Relaxed structures: NbPt2

Films of NbPt2 were cut with (001), (010) or (110) faces. Each has the bulk's composition, and bare surfaces. The in-plane lattice was held at the bulk's, and all atoms relaxed.

The (001) surface of NbPt2 (Immm), 8.5 Å film, relaxed in PBEsol (VASP):
6
Lattice="3.9514 0 0 0 2.7873 0 0 0 20.0064" pbc="T T F"
Pt 0 0 6.563
Nb 1.976 1.394 7.923
Pt 0 0 9.314
Pt 1.976 1.394 10.692
Nb 0 0 12.083
Pt 1.976 1.394 13.444

The (110) surface of NbPt2 (Immm), 9.1 Å film, relaxed in PBEsol (VASP):
12
Lattice="4.8356 0 0 -2.4178 4.2259 0 0 0 19.833" pbc="T T F"
Nb 0.368 0 6.426
Pt 2.785 1.364 6.427
Pt 0.367 2.862 6.427
Nb 2.807 0 8.701
Pt 0.392 1.353 8.736
Pt 2.81 2.873 8.736
Nb 0.391 0 11.132
Pt 2.806 1.353 11.097
Pt 0.388 2.873 11.097
Nb 2.829 0 13.407
Pt 0.413 1.364 13.406
Pt 2.831 2.862 13.406
